Relaxed structures: Mo4SSe3Te4

One point defect at a time was put into Mo4SSe3Te4: Te-on-Se antisite (site 2 of 3); Mo-on-Se antisite (site 3 of 3). The perfect cell has 48 atoms. Its lattice was held, and the atoms relaxed.

A neutral Te-on-Se antisite (site 2 of 3) in Mo4SSe3Te4 (P3m1), 48-atom cell, relaxed in r2SCAN+rVV10:
{"group": "P3m1", "cell": {"a": 6.805, "c": 27.077}, "sites": [["Mo", "1a", 0, 0, 0.3708], ["Mo", "1a", 0, 0, 0.878], ["Mo", "1c", "2/3", "1/3", 0.1195], ["Mo", "1c", "2/3", "1/3", 0.6224], ["Mo", "3d", 0.0001, 0.5, 0.3708], ["Mo", "3d", 0.1667, 0.3333, 0.1195], ["Mo", "3d", 0.1691, 0.3383, 0.6222], ["Mo", "3d", 0.5005, 0.0009, 0.8783], ["S", "1a", 0, 0, 0.0659], ["S", "3d", 0, 0.5, 0.0658], ["Se", "1a", 0, 0, 0.5637], ["Se", "1c", "2/3", "1/3", 0.3114], ["Se", "3d", 0.1667, 0.3333, 0.3114], ["Se", "3d", 0.5, 0, 0.6826], ["Se", "3d", 0.5007, 0.0014, 0.5621], ["Te", "1a", 0, 0, 0.1886], ["Te", "1a", 0, 0, 0.6905], ["Te", "1c", "2/3", "1/3", 0.4395], ["Te", "1c", "2/3", "1/3", 0.8098], ["Te", "1c", "2/3", "1/3", 0.9468], ["Te", "3d", 0.1665, 0.333, 0.9465], ["Te", "3d", 0.1666, 0.3332, 0.4396], ["Te", "3d", 0.1673, 0.3346, 0.8102], ["Te", "3d", 0.5, 0, 0.1886]]}

A neutral Te-on-Se antisite (site 2 of 3) in Mo4SSe3Te4 (P3m1), 48-atom cell, relaxed in rVV10:
{"group": "P3m1", "cell": {"a": 6.913, "c": 27.17}, "sites": [["Mo", "1a", 0, 0, 0.3707], ["Mo", "1a", 0, 0, 0.8782], ["Mo", "1c", "2/3", "1/3", 0.1192], ["Mo", "1c", "2/3", "1/3", 0.6224], ["Mo", "3d", 0.0001, 0.5, 0.3707], ["Mo", "3d", 0.1667, 0.3333, 0.1192], ["Mo", "3d", 0.1692, 0.3384, 0.6222], ["Mo", "3d", 0.5006, 0.0011, 0.8785], ["S", "1a", 0, 0, 0.0652], ["S", "3d", 0, 0.5, 0.0652], ["Se", "1a", 0, 0, 0.5629], ["Se", "1c", "2/3", "1/3", 0.3105], ["Se", "3d", 0, 0.5, 0.6835], ["Se", "3d", 0.1667, 0.3333, 0.3105], ["Se", "3d", 0.5007, 0.0014, 0.5612], ["Te", "1a", 0, 0, 0.1893], ["Te", "1a", 0, 0, 0.6913], ["Te", "1c", "2/3", "1/3", 0.4403], ["Te", "1c", "2/3", "1/3", 0.809], ["Te", "1c", "2/3", "1/3", 0.948], ["Te", "3d", 0.1665, 0.333, 0.9476], ["Te", "3d", 0.1666, 0.3332, 0.4404], ["Te", "3d", 0.1674, 0.3348, 0.8095], ["Te", "3d", 0.5, 0, 0.1892]]}

A neutral Mo-on-Se antisite (site 3 of 3) in Mo4SSe3Te4 (P3m1), 48-atom cell, spin-polarized, relaxed in r2SCAN+rVV10:
{"group": "P3m1", "cell": {"a": 6.805, "c": 27.077}, "sites": [["Mo", "1b", "1/3", "2/3", 0.1202], ["Mo", "1b", "1/3", "2/3", 0.3082], ["Mo", "1b", "1/3", "2/3", 0.6243], ["Mo", "1c", "2/3", "1/3", 0.3689], ["Mo", "1c", "2/3", "1/3", 0.8773], ["Mo", "3d", 0.1654, 0.3308, 0.369], ["Mo", "3d", 0.1667, 0.3334, 0.8774], ["Mo", "3d", 0.3334, 0.1667, 0.6244], ["Mo", "3d", 0.3342, 0.1671, 0.121], ["S", "1c", "2/3", "1/3", 0.0672], ["S", "3d", 0.1662, 0.3324, 0.0671], ["Se", "1c", "2/3", "1/3", 0.5644], ["Se", "1c", "2/3", "1/3", 0.6846], ["Se", "3d", 0.1667, 0.3333, 0.5643], ["Se", "3d", 0.1667, 0.3334, 0.6845], ["Se", "3d", 0.3359, 0.1679, 0.309], ["Te", "1b", "1/3", "2/3", 0.4374], ["Te", "1b", "1/3", "2/3", 0.8092], ["Te", "1b", "1/3", "2/3", 0.9457], ["Te", "1c", "2/3", "1/3", 0.1902], ["Te", "3d", 0.1681, 0.3362, 0.1899], ["Te", "3d", 0.3333, 0.1666, 0.8092], ["Te", "3d", 0.3334, 0.1667, 0.9457], ["Te", "3d", 0.3357, 0.1678, 0.4392]]}

A neutral Mo-on-Se antisite (site 3 of 3) in Mo4SSe3Te4 (P3m1), 48-atom cell, spin-polarized, relaxed in rVV10 (doubtful):
{"group": "P3m1", "cell": {"a": 6.913, "c": 27.17}, "sites": [["Mo", "1a", 0, 0, 0.1191], ["Mo", "1a", 0, 0, 0.3104], ["Mo", "1a", 0, 0, 0.6246], ["Mo", "1b", "1/3", "2/3", 0.3686], ["Mo", "1b", "1/3", "2/3", 0.8775], ["Mo", "3d", 0.0003, 0.5002, 0.6249], ["Mo", "3d", 0.0013, 0.5007, 0.1199], ["Mo", "3d", 0.3219, 0.1609, 0.3677], ["Mo", "3d", 0.3333, 0.1666, 0.8775], ["S", "1b", "1/3", "2/3", 0.0656], ["S", "3d", 0.3342, 0.1671, 0.0657], ["Se", "1b", "1/3", "2/3", 0.564], ["Se", "1b", "1/3", "2/3", 0.6859], ["Se", "3d", 0, 0.5, 0.3085], ["Se", "3d", 0.333, 0.1665, 0.6858], ["Se", "3d", 0.3339, 0.167, 0.5639], ["Te", "1a", 0, 0, 0.4425], ["Te", "1a", 0, 0, 0.8084], ["Te", "1a", 0, 0, 0.9468], ["Te", "1b", "1/3", "2/3", 0.1902], ["Te", "3d", 0.0001, 0.5, 0.9467], ["Te", "3d", 0.0028, 0.5014, 0.4401], ["Te", "3d", 0.3309, 0.1654, 0.1898], ["Te", "3d", 0.5, 0.0001, 0.8084]]}
